Relaxed structures: HfGe2TiO8

In HfGe2TiO8, every Ti atom was replaced by Si, V, Nb or Ta. Each began in the structure of HfGe2TiO8, and the atoms and the lattice relaxed within its symmetry.

HfGe2SiO8 (C222), held on the lattice of HfGe2TiO8, relaxed in PBE (VASP):
{"group": "C222", "cell": {"a": 5.36, "b": 10.011, "c": 5.365}, "sites": [["Ge", "4k", 0.25, 0.25, 0.7613], ["Hf", "2c", 0, 0.5, 0.5], ["O", "4g", 0, 0.1976, 0], ["O", "4h", 0, 0.2919, 0.5], ["O", "8l", 0.2339, 0.0483, 0.7697], ["Si", "2a", 0, 0, 0]]}
